Relaxed structures: WO2

In a sheet of WO2, every W atom was replaced by Nb or Mo. Each began in the structure of WO2, and the atoms and the in-plane lattice relaxed within its symmetry.

A sheet of NbO2, relaxed in PBEsol (Quantum ESPRESSO):
3
Lattice="2.945 0 0 -1.4725 2.5504 0 0 0 15.4756" pbc="T T F"
O 0 1.7 6.569
Nb 1.472 0.85 7.738
O 0 1.7 8.907

A sheet of MoO2, relaxed in PBEsol (Quantum ESPRESSO):
3
Lattice="2.7945 0 0 -1.3973 2.4201 0 0 0 15.4394" pbc="T T F"
O 0 1.613 6.504
Mo 1.397 0.807 7.72
O 0 1.613 8.936
